Relaxed structures: LiMgPt4

Biaxial strain was applied to LiMgPt4 in the (0001) plane. Positive strain is tensile. The atoms and the rest of the lattice relaxed, so that the only stress is the imposed one.

LiMgPt4 (P-6), relaxed in PW91 (VASP):
{"group": "P-6", "cell": {"a": 4.81, "c": 4.58}, "sites": [["Li", "1b", 0, 0, 0.5], ["Mg", "1f", "2/3", "1/3", 0.5], ["Pt", "1d", "1/3", "2/3", 0.5], ["Pt", "3j", 0.0004, 0.3299, 0]]}

LiMgPt4 (P-6), relaxed in PBE (SIESTA):
{"group": "P-6", "cell": {"a": 4.808, "c": 4.563}, "sites": [["Li", "1b", 0, 0, 0.5], ["Mg", "1f", "2/3", "1/3", 0.5], ["Pt", "1d", "1/3", "2/3", 0.5], ["Pt", "3j", 0.0004, 0.329, 0]]}

LiMgPt4 (P-6), +1.2% biaxial strain in the (0001) plane, relaxed in PBEsol (GPAW):
{"group": "P-6", "cell": {"a": 4.797, "c": 4.487}, "sites": [["Li", "1b", 0, 0, 0.5], ["Mg", "1f", "2/3", "1/3", 0.5], ["Pt", "1d", "1/3", "2/3", 0.5], ["Pt", "3j", 0.0016, 0.3304, 0]]}

LiMgPt4 (P-6), +1.2% biaxial strain in the (0001) plane, relaxed in PW91 (VASP):
{"group": "P-6", "cell": {"a": 4.868, "c": 4.538}, "sites": [["Li", "1b", 0, 0, 0.5], ["Mg", "1f", "2/3", "1/3", 0.5], ["Pt", "1d", "1/3", "2/3", 0.5], ["Pt", "3j", 0.0004, 0.3293, 0]]}

LiMgPt4 (P-6), +1.2% biaxial strain in the (0001) plane, relaxed in PBE (SIESTA):
{"group": "P-6", "cell": {"a": 4.866, "c": 4.524}, "sites": [["Li", "1b", 0, 0, 0.5], ["Mg", "1f", "2/3", "1/3", 0.5], ["Pt", "1d", "1/3", "2/3", 0.5], ["Pt", "3j", 0.0004, 0.3281, 0]]}

LiMgPt4 (P-6), +2.4% biaxial strain in the (0001) plane, relaxed in PBEsol (GPAW):
{"group": "P-6", "cell": {"a": 4.854, "c": 4.447}, "sites": [["Li", "1b", 0, 0, 0.5], ["Mg", "1f", "2/3", "1/3", 0.5], ["Pt", "1d", "1/3", "2/3", 0.5], ["Pt", "3j", 0.0019, 0.33, 0]]}

LiMgPt4 (P-6), +2.4% biaxial strain in the (0001) plane, relaxed in PW91 (VASP):
{"group": "P-6", "cell": {"a": 4.925, "c": 4.495}, "sites": [["Li", "1b", 0, 0, 0.5], ["Mg", "1f", "2/3", "1/3", 0.5], ["Pt", "1d", "1/3", "2/3", 0.5], ["Pt", "3j", 0.0005, 0.3287, 0]]}

LiMgPt4 (P-6), +2.4% biaxial strain in the (0001) plane, relaxed in PBE (SIESTA):
{"group": "P-6", "cell": {"a": 4.923, "c": 4.484}, "sites": [["Li", "1b", 0, 0, 0.5], ["Mg", "1f", "2/3", "1/3", 0.5], ["Pt", "1d", "1/3", "2/3", 0.5], ["Pt", "3j", 0.0004, 0.3277, 0]]}

LiMgPt4 (P-6), +3.6% biaxial strain in the (0001) plane, relaxed in PBEsol (GPAW):
{"group": "P-6", "cell": {"a": 4.911, "c": 4.407}, "sites": [["Li", "1b", 0, 0, 0.5], ["Mg", "1f", "2/3", "1/3", 0.5], ["Pt", "1d", "1/3", "2/3", 0.5], ["Pt", "3j", 0.0023, 0.3296, 0]]}

LiMgPt4 (P-6), +3.6% biaxial strain in the (0001) plane, relaxed in PW91 (VASP):
{"group": "P-6", "cell": {"a": 4.983, "c": 4.453}, "sites": [["Li", "1b", 0, 0, 0.5], ["Mg", "1f", "2/3", "1/3", 0.5], ["Pt", "1d", "1/3", "2/3", 0.5], ["Pt", "3j", 0.0007, 0.3279, 0]]}

LiMgPt4 (P-6), +3.6% biaxial strain in the (0001) plane, relaxed in PBE (SIESTA):
{"group": "P-6", "cell": {"a": 4.981, "c": 4.444}, "sites": [["Li", "1b", 0, 0, 0.5], ["Mg", "1f", "2/3", "1/3", 0.5], ["Pt", "1d", "1/3", "2/3", 0.5], ["Pt", "3j", 0.0008, 0.3268, 0]]}

LiMgPt4 (P-6), +3.6% biaxial strain in the (0001) plane, other dimensions held, relaxed in PBEsol (GPAW):
{"group": "P-6", "cell": {"a": 4.911, "c": 4.527}, "sites": [["Li", "1b", 0, 0, 0.5], ["Mg", "1f", "2/3", "1/3", 0.5], ["Pt", "1d", "1/3", "2/3", 0.5], ["Pt", "3j", 0.004, 0.3326, 0]]}

LiMgPt4 (P-6), +3.6% biaxial strain in the (0001) plane, other dimensions held, relaxed in PW91 (VASP):
{"group": "P-6", "cell": {"a": 4.983, "c": 4.579}, "sites": [["Li", "1b", 0, 0, 0.5], ["Mg", "1f", "2/3", "1/3", 0.5], ["Pt", "1d", "1/3", "2/3", 0.5], ["Pt", "3j", 0.0025, 0.3313, 0]]}

LiMgPt4 (P-6), +3.6% biaxial strain in the (0001) plane, other dimensions held, relaxed in PBE (SIESTA):
{"group": "P-6", "cell": {"a": 4.981, "c": 4.563}, "sites": [["Li", "1b", 0, 0, 0.5], ["Mg", "1f", "2/3", "1/3", 0.5], ["Pt", "1d", "1/3", "2/3", 0.5], ["Pt", "3j", 0.0027, 0.3297, 0]]}
